Relaxed structures: La5Bi3

In La5Bi3, every Bi atom was replaced by Sn, Sb or Pb. Each began in the structure of La5Bi3, and the atoms and the lattice relaxed within its symmetry.

La5Sn3 (P63/mcm), relaxed in PBE (VASP):
{"group": "P6_3/mcm", "cell": {"a": 9.532, "c": 7.011}, "sites": [["La", "4d", "1/3", "2/3", 0], ["La", "6g", 0, 0.2458, 0.75], ["Sn", "6g", 0, 0.3919, 0.25]]}

La5Sb3 (P63/mcm), relaxed in PBE (VASP):
{"group": "P6_3/mcm", "cell": {"a": 9.561, "c": 6.673}, "sites": [["La", "4d", "1/3", "2/3", 0], ["La", "6g", 0, 0.2559, 0.75], ["Sb", "6g", 0, 0.3837, 0.25]]}

La5Pb3 (P63/mcm), relaxed in PBE (VASP):
{"group": "P6_3/mcm", "cell": {"a": 9.624, "c": 7.084}, "sites": [["La", "4d", "1/3", "2/3", 0], ["La", "6g", 0, 0.243, 0.75], ["Pb", "6g", 0, 0.3925, 0.25]]}

La5Sn3 (P63/mcm), held on the lattice of La5Bi3, relaxed in PBE (VASP):
{"group": "P6_3/mcm", "cell": {"a": 9.735, "c": 6.749}, "sites": [["La", "4d", "1/3", "2/3", 0], ["La", "6g", 0, 0.2513, 0.75], ["Sn", "6g", 0, 0.3866, 0.25]]}
